Crystal record: MnMg4S5 (P3m1)

MnMg4S5 was built from MnZn4S5 (P3m1) by replacing Zn by Mg.

How was it computed?
We optimised the atoms and lattice with plane-wave PBE in Quantum ESPRESSO, keeping the symmetry. We then ran PBEsol (GPAW) on the result. For comparison we relaxed it with the machine-learned potential SevenNet-l3i5.

Computing times, on virtual CPUs of a shared server
Method | k-points | One run
PBE (Quantum ESPRESSO) | 7×7×1 | 9.7 min on 8 CPUs
PBEsol (GPAW) | 7×7×1 | not given
SevenNet-l3i5 | n/a | under 1 s on 1 CPU
One run is the wall time to compute the 20-atom cell from scratch, at fixed geometry with those k-points, plus any analysis of its bands, orbitals and charges, which differs between methods.

The formation energy's elemental references include antiferromagnetic fcc Mn and the S8 molecule. The spins were started parallel, and another order may lie lower.

Where are the atoms?
The crystal is trigonal (P3m1). Its primitive cell in extended XYZ format, in Å:
20
Lattice="0 -3.5019 2.0218 0 3.5019 2.0218 -32.3308 0 0" pbc="T T T"
S -0.724 -1.167 2.022
S -7.234 -1.167 2.022
S -13.738 -1.167 2.022
S -20.243 -1.167 2.022
S -26.644 -1.167 2.022
S -3.983 0 0
S -10.485 0 0
S -16.99 0 0
S -23.487 0 0
S -29.897 0 0
Mn -25.904 0 0
Mn -32.316 0 0
Mg -3.201 -1.167 2.022
Mg -9.702 -1.167 2.022
Mg -16.207 -1.167 2.022
Mg -22.713 -1.167 2.022
Mg -29.122 -1.167 2.022
Mg -6.452 0 0
Mg -12.954 0 0
Mg -19.46 0 0

What does the calculation predict?
Property | PBE | SevenNet-l3i5 | PBEsol
Band gap (eV) | n/a | n/a | 0.62
Formation energy (eV/atom) | −1.262 | −1.253 | n/a
Spin moment per atom (μB) | 0.50 | n/a | 0.50
Volume per atom (Å³) | 22.89 | 22.81 | n/a

Local-orbital PBE in the program CP2K has no result, as it failed a test of convergence.

What is known of its stability?
At 0 K, SevenNet-l3i5 finds no imaginary vibration in a supercell of 80 atoms.